Relaxed structures: SrFeO3

In SrFeO3, one Sr atom in 7 was replaced by Na, Sc or Mo. All runs used one cell of 35 atoms, in which the atoms and the lattice relaxed.

SrFeO3 (Pm-3m), spin-polarized, relaxed in PBEsol:
{"group": "Pm-3m", "cell": {"a": 3.783}, "sites": [["Fe", "1b", 0.5, 0.5, 0.5], ["O", "3c", 0, 0.5, 0.5], ["Sr", "1a", 0, 0, 0]]}

Na substituting for Sr in SrFeO3 (Pm-3m), 1 in 7, spin-polarized, relaxed in PBEsol:
{"group": "R-3", "cell": {"a": 14.101, "c": 6.53}, "sites": [["Fe", "3b", 0, 0, 0.5], ["Fe", "18f", 0.0472, 0.8108, 0.1661], ["Na", "3a", 0, 0, 0], ["O", "9e", 0, 0.5, 0], ["O", "18f", 0.0237, 0.4046, 0.3331], ["O", "18f", 0.0238, 0.904, 0.3355], ["O", "18f", 0.0721, 0.2159, 0.9999], ["Sr", "18f", 0.047, 0.81, 0.6686]]}

Na substituting for Sr in SrFeO3 (Pm-3m), 1 in 7, spin-polarized, relaxed in r2SCAN:
{"group": "R-3", "cell": {"a": 14.244, "c": 6.594}, "sites": [["Fe", "3b", 0, 0, 0.5], ["Fe", "18f", 0.0472, 0.8108, 0.1659], ["Na", "3a", 0, 0, 0], ["O", "9e", 0, 0.5, 0], ["O", "18f", 0.0236, 0.4047, 0.3328], ["O", "18f", 0.024, 0.904, 0.3355], ["O", "18f", 0.072, 0.2158, 0.9997], ["Sr", "18f", 0.047, 0.8101, 0.6686]]}

Sc substituting for Sr in SrFeO3 (Pm-3m), 1 in 7, spin-polarized, relaxed in PBEsol (doubtful: the result may have an error that comes from the set-up or the analysis):
35
Lattice="3.7586 -3.7677 -3.8107 -3.7602 -0.0145 -7.6082 0.002 7.5176 -3.7905" pbc="T T T"
Fe -1.84 5.582 -13.303
O -0.027 1.861 -13.175
Sr -0.017 -0.064 -11.387
Sr -0.003 3.736 -11.39
O -2.121 5.828 -11.377
O -1.986 -0.025 -9.491
O 1.894 -0.002 -9.472
Fe 1.853 1.84 -9.513
Fe -1.892 1.884 -9.492
O -1.937 3.743 -9.503
O 1.965 3.735 -9.481
O -0.021 5.599 -9.526
Fe -1.944 5.657 -9.469
O -0.031 -1.849 -9.367
O -0.011 1.869 -9.415
O 1.921 -1.881 -7.595
Sr -0.064 -0.014 -7.57
O -2.02 1.765 -7.572
O 2.099 2.067 -7.589
Sr 0.024 3.757 -7.583
O -1.895 5.601 -7.568
O 0.015 1.872 -5.782
Fe 1.854 -1.879 -5.72
O 1.896 -0.013 -5.708
Fe -1.901 1.852 -5.684
Fe 1.902 1.91 -5.672
O 0.004 5.744 -5.727
O -1.886 -0.003 -5.607
O 1.839 3.789 -5.553
Sr 0.003 0.005 -3.888
O 1.958 -1.998 -3.783
O 1.84 1.859 -3.761
Sr -0.023 3.789 -3.776
O -0.018 1.731 -1.819
Sc 0.006 -0.114 -0.604

Sc substituting for Sr in SrFeO3 (Pm-3m), 1 in 7, spin-polarized, relaxed in r2SCAN (doubtful: the result may have an error that comes from the set-up or the analysis):
35
Lattice="3.8143 -3.8291 -3.8705 -3.8143 -0.0265 -7.7144 0.0035 7.6236 -3.8325" pbc="T T T"
Fe -1.868 5.644 -13.493
O -0.041 1.872 -13.32
Sr -0.019 -0.081 -11.548
Sr 0.001 3.774 -11.549
O -2.184 5.905 -11.509
Fe 1.88 1.846 -9.656
O -1.973 3.797 -9.655
O -0.016 5.671 -9.675
O -2.017 -0.052 -9.598
O 1.92 -0.009 -9.585
Fe -1.927 1.898 -9.621
O -0.01 1.883 -9.559
O 1.993 3.769 -9.606
Fe -1.978 5.73 -9.61
O -0.048 -1.886 -9.501
O 1.974 -1.931 -7.707
Sr -0.066 -0.029 -7.682
O -1.989 1.846 -7.66
O 2.159 2.106 -7.681
Sr 0.02 3.797 -7.695
O -1.908 5.665 -7.679
O 0.053 1.893 -5.862
Fe 1.885 -1.92 -5.805
O 1.932 -0.03 -5.8
Fe -1.92 1.87 -5.765
Fe 1.933 1.931 -5.757
O 0.009 5.811 -5.8
O -1.902 -0.008 -5.688
O 1.868 3.856 -5.613
Sr 0.009 -0.01 -3.952
O 1.942 -2.002 -3.845
O 1.846 1.869 -3.801
Sr -0.021 3.832 -3.825
O -0.018 1.735 -1.793
Sc -0.009 -0.175 -0.637

Mo substituting for Sr in SrFeO3 (Pm-3m), 1 in 7, spin-polarized, relaxed in PBEsol (doubtful: the result may have an error that comes from the set-up or the analysis):
35
Lattice="3.8674 -3.7011 -3.7123 -3.9443 -0.0061 -7.5002 0.0132 7.4559 -3.7511" pbc="T T T"
O -0.052 2.356 -13.561
Sr -0.069 3.73 -11.333
O -1.861 5.718 -11.272
Sr -0.095 -0.114 -11.189
O -0.109 -2.277 -9.794
Fe -1.948 1.877 -9.402
O -0.116 1.929 -9.449
O -2.186 3.73 -9.358
O 1.711 3.774 -9.364
Fe -1.938 5.574 -9.36
O -0.092 5.613 -9.361
Fe 1.775 1.957 -9.32
O -1.824 -0.039 -9.187
O 1.871 -1.884 -7.468
Mo -3.162 -0.015 -7.52
O -1.912 1.7 -7.493
O 1.701 1.861 -7.482
Sr -0.068 3.728 -7.529
O -1.989 5.661 -7.515
Sr 0.096 -0.004 -7.423
O -1.964 0 -5.825
O -1.951 3.735 -5.673
Fe 1.928 5.524 -5.678
O 2.13 -0.004 -5.606
Fe -1.87 1.881 -5.591
Fe 1.849 1.922 -5.644
O 1.626 3.769 -5.565
Fe 1.804 -1.877 -5.529
O -0.026 1.776 -5.528
O 0.081 6.066 -5.15
Sr -0.075 3.887 -3.761
O 1.621 -1.773 -3.679
O 1.924 1.842 -3.742
Sr -0.074 0.049 -3.603
O 0.064 1.365 -1.391
